Relaxed structures: V3Si

The amount of As in V3Si was varied, by putting it in place of one Si atom in cells of 32 and 16 atoms. In each cell the atoms and the lattice relaxed.

V3Si (Pm-3n), relaxed in PBE (VASP):
{"group": "Pm-3n", "cell": {"a": 4.702}, "sites": [["Si", "2a", 0, 0, 0], ["V", "6c", 0, 0.5, 0.25]]}

V3Si (Pm-3n), relaxed in revPBE (GPAW):
{"group": "Pm-3n", "cell": {"a": 4.736}, "sites": [["Si", "2a", 0, 0, 0], ["V", "6c", 0, 0.5, 0.25]]}

As substituting for Si in V3Si (Pm-3n), 12.5% As, relaxed in PBE (VASP):
{"group": "Im-3", "cell": {"a": 9.414}, "sites": [["As", "2a", 0, 0, 0], ["Si", "6b", 0, 0, 0.5], ["Si", "8c", 0.25, 0.25, 0.25], ["V", "24g", 0, 0.1263, 0.2523], ["V", "24g", 0, 0.3747, 0.2503]]}

As substituting for Si in V3Si (Pm-3n), 25% As, relaxed in PBE (VASP):
{"group": "Fm-3", "cell": {"a": 9.423}, "sites": [["As", "4a", 0, 0, 0], ["Si", "4b", 0, 0, 0.5], ["Si", "8c", 0.25, 0.25, 0.25], ["V", "48h", 0, 0.2473, 0.3737]]}

As substituting for Si in V3Si (Pm-3n), 25% As, relaxed in revPBE (GPAW):
{"group": "Fm-3", "cell": {"a": 9.489}, "sites": [["As", "4a", 0, 0, 0], ["Si", "4b", 0, 0, 0.5], ["Si", "8c", 0.25, 0.25, 0.25], ["V", "48h", 0, 0.2474, 0.374]]}
